Relaxed structures: Sr4Mg3

In Sr4Mg3, one Mg atom in 12 was replaced by Li, Ag or Cd. All runs used one cell of 28 atoms, in which the atoms and the lattice relaxed.

Sr4Mg3 (Cmmm), relaxed in r2SCAN:
{"group": "Cmmm", "cell": {"a": 6.73, "b": 11.664, "c": 7.131}, "sites": [["Mg", "2c", 0, 0.5, 0.5], ["Mg", "4f", 0.25, 0.25, 0.5], ["Sr", "4i", 0, 0.3332, 0], ["Sr", "4k", 0, 0, 0.2602]]}

Sr4Mg3 (Cmmm), relaxed in PBEsol:
{"group": "Cmmm", "cell": {"a": 6.604, "b": 11.437, "c": 7.04}, "sites": [["Mg", "2c", 0, 0.5, 0.5], ["Mg", "4f", 0.25, 0.25, 0.5], ["Sr", "4i", 0, 0.3332, 0], ["Sr", "4k", 0, 0, 0.2585]]}

Sr4Mg3 (Cmmm), relaxed in HSE06:
{"group": "Cmmm", "cell": {"a": 6.755, "b": 11.723, "c": 7.203}, "sites": [["Mg", "2c", 0, 0.5, 0.5], ["Mg", "4f", 0.25, 0.25, 0.5], ["Sr", "4i", 0, 0.3333, 0], ["Sr", "4k", 0, 0, 0.2599]]}

Sr4Mg3 (Cmmm), relaxed in HISS:
{"group": "Cmmm", "cell": {"a": 6.783, "b": 11.77, "c": 7.22}, "sites": [["Mg", "2c", 0, 0.5, 0.5], ["Mg", "4f", 0.25, 0.25, 0.5], ["Sr", "4i", 0, 0.3334, 0], ["Sr", "4k", 0, 0, 0.2601]]}

Li substituting for Mg in Sr4Mg3 (Cmmm), 1 in 12, relaxed in r2SCAN:
{"group": "Fmmm", "cell": {"a": 13.465, "b": 14.339, "c": 23.318}, "sites": [["Li", "4a", 0, 0, 0], ["Mg", "4b", 0, 0, 0.5], ["Mg", "8d", 0.25, 0, 0.25], ["Mg", "16n", 0.1242, 0, 0.3751], ["Mg", "16n", 0.1267, 0, 0.126], ["Sr", "16j", 0.25, 0.25, 0.1667], ["Sr", "16m", 0, 0.12, 0.25], ["Sr", "16m", 0, 0.2462, 0.4161], ["Sr", "16o", 0.2481, 0.1205, 0.5]]}

Li substituting for Mg in Sr4Mg3 (Cmmm), 1 in 12, relaxed in PBEsol:
{"group": "Fmmm", "cell": {"a": 13.207, "b": 14.141, "c": 22.845}, "sites": [["Li", "4a", 0, 0, 0], ["Mg", "4b", 0, 0, 0.5], ["Mg", "8d", 0.25, 0, 0.25], ["Mg", "16n", 0.1245, 0, 0.3749], ["Mg", "16n", 0.1256, 0, 0.125], ["Sr", "16j", 0.25, 0.25, 0.1666], ["Sr", "16m", 0, 0.1209, 0.2498], ["Sr", "16m", 0, 0.2469, 0.4162], ["Sr", "16o", 0.2482, 0.1213, 0.5]]}

Li substituting for Mg in Sr4Mg3 (Cmmm), 1 in 12, relaxed in HSE06:
{"group": "Fmmm", "cell": {"a": 13.504, "b": 14.517, "c": 23.395}, "sites": [["Li", "4a", 0, 0, 0], ["Mg", "4b", 0, 0, 0.5], ["Mg", "8d", 0.25, 0, 0.25], ["Mg", "16n", 0.1239, 0, 0.3752], ["Mg", "16n", 0.1264, 0, 0.1258], ["Sr", "16j", 0.25, 0.25, 0.1667], ["Sr", "16m", 0, 0.1202, 0.25], ["Sr", "16m", 0, 0.2456, 0.4162], ["Sr", "16o", 0.2481, 0.1206, 0.5]]}

Li substituting for Mg in Sr4Mg3 (Cmmm), 1 in 12, relaxed in HISS:
{"group": "Fmmm", "cell": {"a": 13.564, "b": 14.559, "c": 23.495}, "sites": [["Li", "4a", 0, 0, 0], ["Mg", "4b", 0, 0, 0.5], ["Mg", "8d", 0.25, 0, 0.25], ["Mg", "16n", 0.1238, 0, 0.3752], ["Mg", "16n", 0.1266, 0, 0.1261], ["Sr", "16j", 0.25, 0.25, 0.1667], ["Sr", "16m", 0, 0.1201, 0.2501], ["Sr", "16m", 0, 0.2454, 0.4162], ["Sr", "16o", 0.2481, 0.1206, 0.5]]}

Ag substituting for Mg in Sr4Mg3 (Cmmm), 1 in 12, relaxed in r2SCAN:
{"group": "Fmmm", "cell": {"a": 13.283, "b": 14.272, "c": 23.261}, "sites": [["Ag", "4a", 0, 0, 0], ["Mg", "4b", 0, 0, 0.5], ["Mg", "8d", 0.25, 0, 0.25], ["Mg", "16n", 0.1196, 0, 0.1221], ["Mg", "16n", 0.1277, 0, 0.3754], ["Sr", "16j", 0.25, 0.25, 0.1666], ["Sr", "16m", 0, 0.1199, 0.2497], ["Sr", "16m", 0, 0.2461, 0.4169], ["Sr", "16o", 0.2421, 0.1195, 0]]}

Ag substituting for Mg in Sr4Mg3 (Cmmm), 1 in 12, relaxed in PBEsol:
{"group": "Fmmm", "cell": {"a": 13.068, "b": 14.069, "c": 22.738}, "sites": [["Ag", "4a", 0, 0, 0], ["Mg", "4b", 0, 0, 0.5], ["Mg", "8d", 0.25, 0, 0.25], ["Mg", "16n", 0.1197, 0, 0.1212], ["Mg", "16n", 0.1273, 0, 0.3753], ["Sr", "16j", 0.25, 0.25, 0.1665], ["Sr", "16m", 0, 0.1208, 0.2496], ["Sr", "16m", 0, 0.2487, 0.417], ["Sr", "16o", 0.2434, 0.1204, 0]]}

Ag substituting for Mg in Sr4Mg3 (Cmmm), 1 in 12, relaxed in HSE06:
{"group": "Fmmm", "cell": {"a": 13.343, "b": 14.463, "c": 23.371}, "sites": [["Ag", "4a", 0, 0, 0], ["Mg", "4b", 0, 0, 0.5], ["Mg", "8d", 0.25, 0, 0.25], ["Mg", "16n", 0.1204, 0, 0.1225], ["Mg", "16n", 0.1272, 0, 0.3754], ["Sr", "16j", 0.25, 0.25, 0.1667], ["Sr", "16m", 0, 0.1201, 0.2498], ["Sr", "16m", 0, 0.2463, 0.4169], ["Sr", "16o", 0.2438, 0.1199, 0]]}

Ag substituting for Mg in Sr4Mg3 (Cmmm), 1 in 12, relaxed in HISS:
{"group": "Fmmm", "cell": {"a": 13.405, "b": 14.497, "c": 23.466}, "sites": [["Ag", "4a", 0, 0, 0], ["Mg", "4b", 0, 0, 0.5], ["Mg", "8d", 0.25, 0, 0.25], ["Mg", "16n", 0.1205, 0, 0.1227], ["Mg", "16n", 0.1271, 0, 0.3754], ["Sr", "16j", 0.25, 0.25, 0.1668], ["Sr", "16m", 0, 0.12, 0.2499], ["Sr", "16m", 0, 0.2464, 0.4169], ["Sr", "16o", 0.2439, 0.1197, 0]]}

Cd substituting for Mg in Sr4Mg3 (Cmmm), 1 in 12, relaxed in r2SCAN:
{"group": "Fmmm", "cell": {"a": 13.364, "b": 14.244, "c": 23.328}, "sites": [["Cd", "4a", 0, 0, 0], ["Mg", "4b", 0, 0, 0.5], ["Mg", "8d", 0.25, 0, 0.25], ["Mg", "16n", 0.1222, 0, 0.1238], ["Mg", "16n", 0.1268, 0, 0.3751], ["Sr", "16j", 0.25, 0.25, 0.1666], ["Sr", "16m", 0, 0.1199, 0.2497], ["Sr", "16m", 0, 0.2481, 0.4169], ["Sr", "16o", 0.2453, 0.1195, 0]]}

Cd substituting for Mg in Sr4Mg3 (Cmmm), 1 in 12, relaxed in PBEsol:
{"group": "Fmmm", "cell": {"a": 13.122, "b": 14.056, "c": 22.85}, "sites": [["Cd", "4a", 0, 0, 0], ["Mg", "4b", 0, 0, 0.5], ["Mg", "8d", 0.25, 0, 0.25], ["Mg", "16n", 0.1222, 0, 0.1234], ["Mg", "16n", 0.1267, 0, 0.3751], ["Sr", "16j", 0.25, 0.25, 0.1665], ["Sr", "16m", 0, 0.1207, 0.2497], ["Sr", "16m", 0, 0.2488, 0.4169], ["Sr", "16o", 0.2453, 0.1203, 0]]}

Cd substituting for Mg in Sr4Mg3 (Cmmm), 1 in 12, relaxed in HSE06:
{"group": "Fmmm", "cell": {"a": 13.427, "b": 14.402, "c": 23.449}, "sites": [["Cd", "4a", 0, 0, 0], ["Mg", "4b", 0, 0, 0.5], ["Mg", "8d", 0.25, 0, 0.25], ["Mg", "16n", 0.1225, 0, 0.124], ["Mg", "16n", 0.1269, 0, 0.3749], ["Sr", "16j", 0.25, 0.25, 0.1667], ["Sr", "16m", 0, 0.12, 0.2496], ["Sr", "16m", 0, 0.2478, 0.4169], ["Sr", "16o", 0.2458, 0.1197, 0]]}

Cd substituting for Mg in Sr4Mg3 (Cmmm), 1 in 12, relaxed in HISS:
{"group": "Fmmm", "cell": {"a": 13.478, "b": 14.436, "c": 23.54}, "sites": [["Cd", "4a", 0, 0, 0], ["Mg", "4b", 0, 0, 0.5], ["Mg", "8d", 0.25, 0, 0.25], ["Mg", "16n", 0.1223, 0, 0.1238], ["Mg", "16n", 0.127, 0, 0.3749], ["Sr", "16j", 0.25, 0.25, 0.1667], ["Sr", "16m", 0, 0.1199, 0.2496], ["Sr", "16m", 0, 0.248, 0.417], ["Sr", "16o", 0.2457, 0.1196, 0]]}
